Relaxed structures: Y2IrNi

Films of Y2IrNi with (110) faces were cut to different thicknesses. Each has the bulk's composition, and bare surfaces. The in-plane lattice was held at the bulk's, and all atoms relaxed.

The (110) surface of Y2IrNi (Fm-3m), 4.8 Å film, relaxed in r2SCAN:
8
Lattice="4.8039 0 0 0 6.7938 0 0 0 15.3792" pbc="T T F"
Y 0 1.68 6.385
Y 0 5.113 6.385
Ir 2.402 0 6.906
Ni 2.402 3.397 6.919
Ni 0 0 8.46
Ir 0 3.397 8.474
Y 2.402 1.716 8.994
Y 2.402 5.077 8.994

The (110) surface of Y2IrNi (Fm-3m), 4.8 Å film, relaxed in PBEsol:
8
Lattice="4.7584 0 0 0 6.7294 0 0 0 15.3792" pbc="T T F"
Y 0 1.665 6.39
Y 0 5.064 6.39
Ir 2.379 0 6.905
Ni 2.379 3.365 6.934
Ni 0 0 8.445
Ir 0 3.365 8.474
Y 2.379 1.699 8.989
Y 2.379 5.03 8.989

The (110) surface of Y2IrNi (Fm-3m), 7.1 Å film, relaxed in r2SCAN:
12
Lattice="4.8039 0 0 0 6.7938 0 0 0 17.7584" pbc="T T F"
Y 0 1.689 6.448
Y 0 5.105 6.448
Ir 2.402 0 6.663
Ni 2.402 3.397 6.733
Ni 0 0 8.879
Y 2.402 1.683 8.879
Ir 0 3.397 8.879
Y 2.402 5.111 8.879
Ni 2.402 3.397 11.025
Ir 2.402 0 11.096
Y 0 1.689 11.311
Y 0 5.105 11.311

The (110) surface of Y2IrNi (Fm-3m), 7.1 Å film, relaxed in PBEsol:
12
Lattice="4.7584 0 0 0 6.7294 0 0 0 17.7584" pbc="T T F"
Y 0 1.672 6.469
Y 0 5.058 6.469
Ir 2.379 0 6.68
Ni 2.379 3.365 6.758
Ni 0 0 8.879
Y 2.379 1.667 8.879
Ir 0 3.365 8.879
Y 2.379 5.062 8.879
Ni 2.379 3.365 11
Ir 2.379 0 11.078
Y 0 1.672 11.29
Y 0 5.058 11.29

The (110) surface of Y2IrNi (Fm-3m), 9.5 Å film, relaxed in r2SCAN:
16
Lattice="4.8039 0 0 0 6.7938 0 0 0 20.1376" pbc="T T F"
Y 0 1.677 6.407
Y 0 5.117 6.407
Ir 2.402 0 6.719
Ni 2.402 3.397 6.78
Ni 0 0 8.702
Ir 0 3.397 8.726
Y 2.402 1.688 8.908
Y 2.402 5.106 8.908
Y 0 1.709 11.23
Y 0 5.085 11.23
Ir 2.402 0 11.411
Ni 2.402 3.397 11.435
Ni 0 0 13.357
Ir 0 3.397 13.419
Y 2.402 1.72 13.73
Y 2.402 5.074 13.73

The (110) surface of Y2IrNi (Fm-3m), 9.5 Å film, relaxed in PBEsol:
16
Lattice="4.7584 0 0 0 6.7294 0 0 0 20.1376" pbc="T T F"
Y 0 1.661 6.437
Y 0 5.068 6.437
Ir 2.379 0 6.752
Ni 2.379 3.365 6.825
Ni 0 0 8.694
Ir 0 3.365 8.726
Y 2.379 1.671 8.925
Y 2.379 5.059 8.925
Y 0 1.694 11.212
Y 0 5.036 11.212
Ir 2.379 0 11.412
Ni 2.379 3.365 11.444
Ni 0 0 13.313
Ir 0 3.365 13.386
Y 2.379 1.703 13.701
Y 2.379 5.026 13.701

The (110) surface of Y2IrNi (Fm-3m), 11.9 Å film, relaxed in r2SCAN:
20
Lattice="4.8039 0 0 0 6.7938 0 0 0 22.5168" pbc="T T F"
Y 0 1.686 6.408
Y 0 5.108 6.408
Ir 2.402 0 6.685
Ni 2.402 3.397 6.737
Ni 0 0 8.77
Ir 0 3.397 8.794
Y 2.402 1.694 8.87
Y 2.402 5.1 8.87
Ir 2.402 0 11.258
Y 0 1.704 11.258
Ni 2.402 3.397 11.258
Y 0 5.09 11.258
Y 2.402 1.694 13.646
Y 2.402 5.1 13.646
Ni 0 0 13.747
Ir 0 3.397 13.723
Ir 2.402 0 15.832
Ni 2.402 3.397 15.78
Y 0 1.686 16.109
Y 0 5.108 16.109

The (110) surface of Y2IrNi (Fm-3m), 11.9 Å film, relaxed in PBEsol:
20
Lattice="4.7584 0 0 0 6.7294 0 0 0 22.5168" pbc="T T F"
Y 0 1.669 6.454
Y 0 5.06 6.454
Ir 2.379 0 6.727
Ni 2.379 3.365 6.789
Ni 0 0 8.78
Ir 0 3.365 8.813
Y 2.379 1.678 8.897
Y 2.379 5.052 8.897
Ir 2.379 0 11.258
Y 0 1.688 11.258
Ni 2.379 3.365 11.258
Y 0 5.041 11.258
Y 2.379 1.678 13.62
Y 2.379 5.052 13.62
Ni 0 0 13.737
Ir 0 3.365 13.704
Ni 2.379 3.365 15.728
Ir 2.379 0 15.79
Y 0 1.669 16.063
Y 0 5.06 16.063
